Orthorhombic Ti2TaMoGe2 from first principles

Ti2TaMoGe2 was built from HfMoGe (Pnma) by replacing 50% of the Mo by Ta in an ordered pattern, then replacing Hf by Ti.

Structure relaxed by r2SCAN in the program VASP. Also run on that structure: OFR2 (VASP). Relaxed separately: PBEsol (VASP) and the machine-learned potential PET-OMat-S.

Computing times, on virtual CPUs of a shared Intel Xeon server
Method | k-points | One run
r2SCAN (VASP) | 5×9×4 | 3.5 min on 6 CPUs
PBEsol (VASP) | 5×9×4 | 4.5 min on 2 CPUs
OFR2 (VASP) | 5×9×4 | 2.8 min on 4 CPUs
PET-OMat-S | n/a | under 1 s on 1 CPU
One run is the wall time to compute the 12-atom cell from scratch, at fixed geometry with those k-points, plus any analysis of its bands, orbitals and charges, which differs between methods.

OFR2 is an orbital-free form of r2SCAN, made for metals, which takes the density's Laplacian in place of the kinetic energy density. The density of states is a broadened average over interpolated bands, and can be 20% or more from the value at the Fermi level itself.

data_Ti2TaMoGe2
_symmetry_space_group_name_H-M 'Pmc21'
_symmetry_Int_Tables_number 26
_cell_length_a 3.441
_cell_length_b 8.353
_cell_length_c 6.8
_cell_angle_alpha 90
_cell_angle_beta 90
_cell_angle_gamma 90
loop_
_atom_site_label
_atom_site_fract_x
_atom_site_fract_y
_atom_site_fract_z
Ge1 0.5 0.1115 0.2588
Ge2 0 0.6064 0.2417
Ta1 0.5 0.1879 0.8696
Mo1 0 0.3125 0.1345
Ti1 0.5 0.4163 0.4455
Ti2 0 0.0804 0.5499

Property | r2SCAN | PBEsol | PET-OMat-S | OFR2
Formation energy (eV/atom) | −0.561 | −0.559 | −0.496 | n/a
Volume per atom (Å³) | 16.29 | 15.95 | 16.50 | n/a
Bulk modulus (GPa) | n/a | n/a | 163 | n/a
Density of states within 0.4 eV of E_F (states/eV per atom) | 0.35 | 0.40 | n/a | 0.39

It has no band gap in r2SCAN.

At 0 K, PET-OMat-S finds no imaginary vibration in a supercell of 24 atoms.